Relaxed structures: CoCuAl2

In CoCuAl2, every Cu atom was replaced by Ni or Ag. Each began in the structure of CoCuAl2, and the atoms and the lattice relaxed within its symmetry.

CoAgAl2 (P4mm), held on the lattice of CoCuAl2, spin-polarized, relaxed in PBEsol (VASP):
{"group": "P4mm", "cell": {"a": 3.111, "c": 5.209}, "sites": [["Ag", "1a", 0, 0, 0.51], ["Al", "1a", 0, 0, 0.0324], ["Al", "1b", 0.5, 0.5, 0.7463], ["Co", "1b", 0.5, 0.5, 0.2114]]}
